InGa2P2As (P3m1)

The starting structure is that of GaP (F-43m), with 1/3 of the Ga replaced by In and 1/3 of the P replaced by As in one ordered arrangement.

Structure relaxed by PBEsol in the program Quantum ESPRESSO. Also run on that structure: r2SCAN+D3(BJ) (GPAW). Relaxed separately: the machine-learned potential MACE-MPA-0.

Computing times, on virtual CPUs of a shared server
Method | k-points | One run
PBEsol (Quantum ESPRESSO) | 11×11×4 | 3.5 min on 8 CPUs
r2SCAN+D3(BJ) (GPAW) | 11×11×4 | not given
MACE-MPA-0 | n/a | under 1 s on 1 CPU
One run is the wall time to compute the 6-atom cell from scratch, at fixed geometry with those k-points, plus any analysis of its bands, orbitals and charges, which differs between methods.

The formation energy's elemental references include orthorhombic P.

data_InGa2P2As
_symmetry_space_group_name_H-M 'P3m1'
_symmetry_Int_Tables_number 156
_cell_length_a 3.998
_cell_length_b 3.998
_cell_length_c 9.823
_cell_angle_alpha 90
_cell_angle_beta 90
_cell_angle_gamma 120
loop_
_atom_site_label
_atom_site_fract_x
_atom_site_fract_y
_atom_site_fract_z
P1 0.6667 0.3333 0.572
P2 0.3333 0.6667 0.9266
Ga1 0 0 0.0003
Ga2 0.6667 0.3333 0.3333
As1 0 0 0.2499
In1 0.3333 0.6667 0.6679

In has 4 P at 2.49 to 2.54 Å.

At 0 K, MACE-MPA-0 finds no imaginary vibration in a supercell of 24 atoms.

Band gap (eV): PBEsol gives 0.56, r2SCAN+D3(BJ) gives 1.08
Formation energy (eV/atom): PBEsol gives −0.287, MACE-MPA-0 gives −0.318
Volume per atom (Å³): PBEsol gives 22.67, MACE-MPA-0 gives 23.77
Bulk modulus (GPa): MACE-MPA-0 gives 68
Harmonic-mean electron mass (m_e): PBEsol gives 0.057, r2SCAN+D3(BJ) gives 0.098
Harmonic-mean hole mass (m_e): PBEsol gives 0.12, r2SCAN+D3(BJ) gives 0.18

In PBEsol the gap is direct; the valence edge is mainly P p and As p; the conduction edge is mainly Ga s and P s.